Relaxed structures: GaAlAsSb

Biaxial strain was applied to GaAlAsSb in the (0001) plane. Positive strain is tensile. Indices refer to the conventional cell of the ordered crystal (R3m). The atoms and the rest of the lattice relaxed, so that the only stress is the imposed one.

GaAlAsSb (R3m), +0.8% biaxial strain in the (0001) plane, relaxed in PBEsol (VASP):
{"group": "R3m", "cell": {"a": 4.222, "c": 20.438}, "sites": [["Al", "3a", 0, 0, 0.505], ["As", "3a", 0, 0, 0.6254], ["Ga", "3a", 0, 0, 0.995], ["Sb", "3a", 0, 0, 0.1245]]}

GaAlAsSb (R3m), +1.6% biaxial strain in the (0001) plane, relaxed in PBEsol (VASP):
{"group": "R3m", "cell": {"a": 4.256, "c": 20.352}, "sites": [["Al", "3a", 0, 0, 0.5046], ["As", "3a", 0, 0, 0.6256], ["Ga", "3a", 0, 0, 0.9948], ["Sb", "3a", 0, 0, 0.1249]]}

GaAlAsSb (R3m), +2.4% biaxial strain in the (0001) plane, relaxed in PBEsol (VASP):
{"group": "R3m", "cell": {"a": 4.289, "c": 20.27}, "sites": [["Al", "3a", 0, 0, 0.4958], ["As", "3a", 0, 0, 0.3742], ["Ga", "3a", 0, 0, 0.0054], ["Sb", "3a", 0, 0, 0.8746]]}

GaAlAsSb (R3m), +2.4% biaxial strain in the (0001) plane, other dimensions held, relaxed in PBEsol (VASP):
{"group": "R3m", "cell": {"a": 4.289, "c": 20.52}, "sites": [["Al", "3a", 0, 0, 0.4954], ["As", "3a", 0, 0, 0.3746], ["Ga", "3a", 0, 0, 0.005], ["Sb", "3a", 0, 0, 0.8749]]}
